Relaxed structures: ZnSiP2

Films of ZnSiP2 with (110) faces were cut to different thicknesses. Each has the bulk's composition, and bare surfaces. The in-plane lattice was held at the bulk's, and all atoms relaxed.

The (110) surface of ZnSiP2 (I-42d), 5.7 Å film, relaxed in PBE (VASP):
12
Lattice="6.5137 0.0009 0 -2.0064 6.197 0 0 0 16.9639" pbc="T T F"
P 2.375 5.427 6.224
P -0.063 2.23 6.512
Si 6.24 0.036 6.946
Zn 2.099 3.201 6.924
P -0.794 5.299 8.324
Si -0.887 3.014 8.482
Zn 1.514 6.006 8.482
P 3.481 2.222 8.64
Zn 6.369 0.116 10.04
Si 2.136 3.349 10.018
P 0.113 2.472 10.452
P 2.33 5.365 10.74

The (110) surface of ZnSiP2 (I-42d), 9.6 Å film, relaxed in PBE (VASP):
20
Lattice="6.5137 0.0009 0 -2.0064 6.197 0 0 0 20.7941" pbc="T T F"
P 2.343 5.504 6.154
P -0.058 2.251 6.562
Zn 2.076 3.318 6.935
Si 6.167 0.068 7.023
Zn 1.411 6.131 8.337
P -0.858 5.32 8.394
Si -0.928 3.039 8.484
P 3.438 2.31 8.556
P 0.168 2.338 10.376
Si 2.336 3.039 10.397
P 2.335 5.318 10.418
Zn -1.933 6.144 10.397
P 3.369 2.215 12.238
Si 1.33 6.144 12.31
P -0.819 5.375 12.4
Zn -0.89 2.966 12.458
Si 6.343 0.31 13.771
Zn 1.99 3.201 13.859
P 2.348 5.559 14.232
P -0.007 2.273 14.64

The (110) surface of ZnSiP2 (I-42d), 13.4 Å film, relaxed in PBE (VASP):
28
Lattice="6.5137 0.0009 0 -2.0064 6.197 0 0 0 24.6242" pbc="T T F"
P 2.313 5.512 6.183
P -0.085 2.269 6.533
Si 6.146 0.091 7.016
Zn 2.047 3.322 6.957
P -0.88 5.344 8.376
Zn 1.392 6.145 8.364
Si -0.958 3.067 8.45
P 3.413 2.322 8.587
P 0.136 2.358 10.326
Si 2.301 3.042 10.431
P 2.341 5.317 10.443
Zn -1.937 6.18 10.387
P 3.336 2.216 12.272
Zn -0.954 3.062 12.312
Si 1.326 6.142 12.312
P -0.833 5.439 12.352
Zn 2.291 3.038 14.238
P 2.424 5.432 14.181
Si -1.938 6.169 14.193
P 0.052 2.242 14.298
P -0.91 5.333 16.037
P 3.412 2.29 16.248
Si -0.959 3.065 16.174
Zn 1.344 6.079 16.261
Si 2.054 3.422 17.608
Zn 6.238 0.129 17.668
P 0.069 2.481 18.091
P 2.23 5.398 18.442

The (110) surface of ZnSiP2 (I-42d), 17.2 Å film, relaxed in PBE (VASP):
36
Lattice="6.5137 0.0009 0 -2.0064 6.197 0 0 0 28.4544" pbc="T T F"
P 2.305 5.526 6.17
P -0.096 2.28 6.539
Zn 2.038 3.337 6.947
Si 6.133 0.101 7.018
Zn 1.376 6.157 8.348
P -0.896 5.355 8.387
Si -0.97 3.076 8.456
P 3.401 2.334 8.576
P 0.127 2.366 10.333
Si 2.291 3.055 10.419
P 2.323 5.33 10.425
Zn -1.952 6.186 10.405
P 3.323 2.233 12.258
Zn -0.96 3.065 12.326
Si 1.307 6.163 12.286
P -0.848 5.444 12.378
P 2.402 5.444 14.141
Zn 2.297 3.068 14.227
Si -1.96 6.163 14.227
P 0.068 2.235 14.313
P -0.933 5.327 16.076
Zn 1.295 6.166 16.128
P 3.407 2.348 16.197
Si -0.953 3.055 16.168
P 0.152 2.345 18.03
Si 2.307 3.077 18.035
Zn -1.98 6.149 18.05
P 2.295 5.348 18.121
P 3.335 2.244 19.879
Si 1.282 6.173 19.999
Zn -0.926 2.992 20.106
P -0.863 5.4 20.068
Si 6.301 0.332 21.437
Zn 1.96 3.231 21.507
P 2.309 5.586 21.916
P -0.039 2.302 22.284
